Tetragonal FeRuPt from first principles

This crystal was derived from FeRhPt (I4mm) by replacing Rh by Ru.

Method
Structure relaxed by PBEsol in the program VASP. Also run on that structure: v2-sregTM (VASP). Relaxed separately: the machine-learned potential PET-OMat-S.

Computing times, on virtual CPUs of a shared Intel Xeon server
Method | k-points | One run
PBEsol (VASP) | 13×13×13 | not given
v2-sregTM (VASP) | 13×13×13 | not given
r2SCAN (VASP) | 13×13×13 | not given
PET-OMat-S | n/a | under 1 s on 1 CPU
PBEsol+DMFT (w2dynamics) | 14×14×14 | 8 min on 8 CPUs
One run is the wall time to compute the 3-atom cell from scratch, at fixed geometry with those k-points, plus any analysis of its bands, orbitals and charges, which differs between methods. DMFT's k-points and times are for primitive cells, which can have fewer atoms, and one run covers its bands and all the iterations of its loop.

The anisotropy is the energy with the spins across an axis, as a mean over such directions, less that with them along it. Here that axis is the crystal's main axis of symmetry. It is the spin-orbit part alone, with no dipolar or shape energy, for a perfectly ordered crystal at 0 K, from the magnetic force theorem on a finer k-mesh than the one listed (in the first method, 24×24×24). In tests on 17 metals, PBEsol gave the measured sign for 16, but came within a factor of two for only 10. v2-sregTM is a simplified and regularised form of Tao and Mo's meta-GGA. Bulk FeRuPt (FeRuPt) was computed with parallel spins. At its relaxed geometry under PBEsol, the lower of two antiparallel starts ends about 80 meV per magnetic atom lower, so the moment, gap and stability given are not the ground state's.

Structure
Tetragonal, I4mm (No. 107), with a = 2.665 Å, c = 11.015 Å
Fe 2a (0, 0, 0.0040)
Ru 2a (0, 0, 0.6524)
Pt 2a (0, 0, 0.3355)

Properties
Property | PBEsol | PET-OMat-S | v2-sregTM
Formation energy (eV/atom) | −0.010 | −0.005 | n/a
Spin moment per atom (μB) | 0.56 | n/a | 0.62
Volume per atom (Å³) | 13.03 | 13.22 | n/a
Magnetocrystalline anisotropy (positive for an easy axis), in meV/atom | −0.017 | n/a | n/a

It has no band gap in PBEsol, and the states at the Fermi level are mainly Fe d and Ru d. Dynamical mean-field theory (PBEsol+DMFT in w2dynamics; U = 6.6 eV and J = 0.82 eV on Fe d; U = 4.7 eV and J = 0.62 eV on Ru d) describes the paramagnet at 600 K. Such results depend on U and J. The paramagnet is a metal whose quasiparticles are damped, so its mass enhancement is rough. It has a mass enhancement of 2.1 and unscreened d moments of up to 1.2 μB.

Stability
At 0 K, PET-OMat-S finds no imaginary vibration in a supercell of 48 atoms.